Relaxed structures: GaBP2

In GaBP2, one Ga atom in 8 was replaced by Fe, Cd or Sn. All runs used one cell of 32 atoms, in which the atoms and the lattice relaxed.

GaBP2 (P-4m2), relaxed in PBE (VASP):
{"group": "P-4m2", "cell": {"a": 3.503, "c": 5.182}, "sites": [["B", "1c", 0.5, 0.5, 0.5], ["Ga", "1a", 0, 0, 0], ["P", "2g", 0, 0.5, 0.2913]]}

Fe substituting for Ga in GaBP2 (P-4m2), 1 in 8, spin-polarized, relaxed in PBE (VASP):
{"group": "I-42m", "cell": {"a": 9.726, "c": 10.499}, "sites": [["B", "16j", 0.0014, 0.2492, 0.7467], ["Fe", "2a", 0, 0, 0], ["Ga", "2b", 0, 0, 0.5], ["Ga", "4c", 0, 0.5, 0], ["Ga", "8i", 0.2384, 0.2384, 0.9988], ["P", "8i", 0.112, 0.112, 0.1487], ["P", "8i", 0.1301, 0.1301, 0.6414], ["P", "16j", 0.1241, 0.3736, 0.8532]]}

Cd substituting for Ga in GaBP2 (P-4m2), 1 in 8, relaxed in PBE (VASP):
{"group": "I-42m", "cell": {"a": 9.88, "c": 10.535}, "sites": [["B", "16j", 0.0018, 0.2517, 0.2543], ["Cd", "2a", 0, 0, 0], ["Ga", "2b", 0, 0, 0.5], ["Ga", "4c", 0, 0.5, 0], ["Ga", "8i", 0.2463, 0.2463, 0.0003], ["P", "8i", 0.1259, 0.1259, 0.6432], ["P", "8i", 0.1284, 0.1284, 0.1573], ["P", "16j", 0.1219, 0.3734, 0.8553]]}

Sn substituting for Ga in GaBP2 (P-4m2), 1 in 8, relaxed in PBE (VASP):
{"group": "I-42m", "cell": {"a": 9.936, "c": 10.459}, "sites": [["B", "16j", 0.0006, 0.252, 0.7474], ["Ga", "2b", 0, 0, 0.5], ["Ga", "4c", 0, 0.5, 0], ["Ga", "8i", 0.2482, 0.2482, 0.4985], ["P", "8i", 0.1248, 0.1248, 0.6457], ["P", "8i", 0.1326, 0.1326, 0.1546], ["P", "16j", 0.1237, 0.3748, 0.8542], ["Sn", "2a", 0, 0, 0]]}
